Computed properties of Sc6GeS5 (C2/m)

The starting structure is a calculated one from the Alexandria database (agm006119899).

How was it computed?
We optimised the atoms and lattice with plane-wave r2SCAN in our DFT code, keeping the symmetry. We then ran the hybrid HSE06 (our DFT code) on the result. For comparison we relaxed it with PBEsol (our DFT code).

Computing times, on virtual CPUs of a shared AMD EPYC server
Method | k-points | One run
r2SCAN (our DFT code) | 6×6×5 | 79 s on 1 CPU
r2SCAN (VASP) | 6×6×5 | not given
PBEsol (our DFT code) | 6×6×5 | 58 s on 1 CPU
TM (VASP) | 6×6×5 | not given
r2SCAN+SOC (our DFT code) | 6×6×5 | 84 s on 2 CPUs
HSE06 (our DFT code) | 6×6×5 | 92 s on 6 CPUs
HSE12s (our DFT code) | 6×6×5 | 95 s on 6 CPUs
One run is the wall time to compute the 12-atom cell from scratch, at fixed geometry with those k-points, plus any analysis of its bands, orbitals and charges, which differs between methods.

The formation energy's elemental references include the S8 molecule. HSE06 tends to make a metal's bands too wide and its moments too large, so a GGA is often nearer to measurement. The density of states is a broadened average over interpolated bands, and can be 20% or more from the value at the Fermi level itself.

Where are the atoms?
The crystal is monoclinic (C2/m). Its primitive cell in fractional coordinates:
a, b, c = 6.451, 6.451, 6.453 Å; α, β, γ = 99.58°, 99.58°, 120.05°
S 0.5 0.5 0.5
S 0.6668 0.3332 0
S 0.3332 0.6668 0
S 0.8326 0.1674 0.5
S 0.1674 0.8326 0.5
Sc 0.2496 0.2496 0.751
Sc 0.7504 0.7504 0.249
Sc 0.9168 0.5846 0.7504
Sc 0.0832 0.4154 0.2496
Sc 0.4154 0.0832 0.2496
Sc 0.5846 0.9168 0.7504
Ge 0 0 0

What is known of its stability?
At 0 K, PBEsol finds no imaginary vibration at the zone centre.

What does the calculation predict?
Property | r2SCAN | HSE06 | PBEsol
Formation energy (eV/atom) | −1.972 | n/a | −1.844
Volume per atom (Å³) | 18.26 | n/a | 17.58
Bulk modulus (GPa) | n/a | n/a | 103
Density of states within 0.4 eV of E_F (states/eV per atom) | 0.44 | 0.37 | 0.43
Shear modulus (GPa) | n/a | n/a | 62

It has no band gap in r2SCAN, and the states at the Fermi level are mainly Sc d. It has none in HSE06 or HSE12s either. The machine-learned potential SevenNet-0 disagrees on the shear modulus, giving 29 GPa.